Relaxed structures: Ta3Ru

Superlattices of Ta3Ru and Ta3Fe were built with (001) interfaces. Each has n planes of Ru and then n of Fe, and n was varied. Indices refer to the conventional cell of the ordered crystal (Cmcm). On the cubic axes of the simpler crystal in which Ru and Ta aren't told apart, (001) is of the type {110}. Each stands free: its atoms and lattice relaxed, so the two kinds of layer share one in-plane lattice. The two pure crystals are given unstrained, in the same structure.

Ta3Ru (Cmcm), relaxed in r2SCAN:
{"group": "Cmcm", "cell": {"a": 6.474, "b": 9.065, "c": 4.554}, "sites": [["Ru", "4c", 0, 0.3744, 0.25], ["Ta", "4c", 0, 0.1224, 0.75], ["Ta", "8g", 0.2463, 0.3754, 0.75]]}

Ta3Ru (Cmcm), relaxed in PBEsol:
{"group": "Cmcm", "cell": {"a": 6.428, "b": 9.023, "c": 4.527}, "sites": [["Ru", "4c", 0, 0.3744, 0.25], ["Ta", "4c", 0, 0.123, 0.75], ["Ta", "8g", 0.2466, 0.3753, 0.75]]}

Ta3Ru (Cmcm), relaxed in HSE06:
{"group": "Cmcm", "cell": {"a": 6.49, "b": 9.026, "c": 4.55}, "sites": [["Ru", "4c", 0, 0.3749, 0.25], ["Ta", "4c", 0, 0.1211, 0.75], ["Ta", "8g", 0.2455, 0.3754, 0.75]]}

Ta6FeRu (Amm2), 1 + 1 superlattice, relaxed in PBEsol:
{"group": "Amm2", "cell": {"a": 4.488, "b": 6.379, "c": 8.976}, "sites": [["Fe", "2b", 0.5, 0, 0.6269], ["Ru", "2a", 0, 0, 0.3744], ["Ta", "2a", 0, 0, 0.8765], ["Ta", "2b", 0.5, 0, 0.123], ["Ta", "4d", 0, 0.2421, 0.6242], ["Ta", "4e", 0.5, 0.2461, 0.3754]]}

Ta6FeRu (Amm2), 1 + 1 superlattice, relaxed in HSE06:
{"group": "Amm2", "cell": {"a": 4.521, "b": 6.462, "c": 8.973}, "sites": [["Fe", "2a", 0, 0, 0.6246], ["Ru", "2b", 0.5, 0, 0.3765], ["Ta", "2a", 0, 0, 0.1211], ["Ta", "2b", 0.5, 0, 0.8785], ["Ta", "4d", 0, 0.2452, 0.3754], ["Ta", "4e", 0.5, 0.2408, 0.6243]]}

Ta6FeRu (C2/m), 2 + 2 superlattice, relaxed in PBEsol:
{"group": "C2/m", "cell": {"a": 8.985, "b": 6.381, "c": 8.963, "beta": 90.01}, "sites": [["Fe", "4i", 0.127, 0.5, 0.3764], ["Ru", "4i", 0.1253, 0.5, 0.8739], ["Ta", "4i", 0.123, 0, 0.8738], ["Ta", "4i", 0.1234, 0, 0.376], ["Ta", "8j", 0.1239, 0.2571, 0.622], ["Ta", "8j", 0.1247, 0.2555, 0.1278]]}

Ta6FeRu (C2/m), 2 + 2 superlattice, relaxed in HSE06:
{"group": "C2/m", "cell": {"a": 8.974, "b": 6.464, "c": 9.035, "beta": 90.04}, "sites": [["Fe", "4i", 0.1237, 0.5, 0.3765], ["Ru", "4i", 0.1242, 0.5, 0.8736], ["Ta", "4i", 0.121, 0, 0.3755], ["Ta", "4i", 0.1213, 0, 0.8744], ["Ta", "8j", 0.1241, 0.2578, 0.6224], ["Ta", "8j", 0.1245, 0.2566, 0.1274]]}

Ta3Fe (Cmcm), relaxed in r2SCAN:
{"group": "Cmcm", "cell": {"a": 6.376, "b": 8.961, "c": 4.473}, "sites": [["Fe", "4c", 0, 0.3749, 0.25], ["Ta", "4c", 0, 0.1232, 0.75], ["Ta", "8g", 0.2406, 0.3765, 0.75]]}

Ta3Fe (Cmcm), relaxed in PBEsol:
{"group": "Cmcm", "cell": {"a": 6.318, "b": 8.936, "c": 4.441}, "sites": [["Fe", "4c", 0, 0.3732, 0.25], ["Ta", "4c", 0, 0.1236, 0.75], ["Ta", "8g", 0.2408, 0.3764, 0.75]]}

Ta3Fe (Cmcm), relaxed in HSE06:
{"group": "Cmcm", "cell": {"a": 6.424, "b": 8.915, "c": 4.485}, "sites": [["Fe", "4c", 0, 0.3777, 0.25], ["Ta", "4c", 0, 0.1218, 0.75], ["Ta", "8g", 0.2397, 0.3762, 0.75]]}
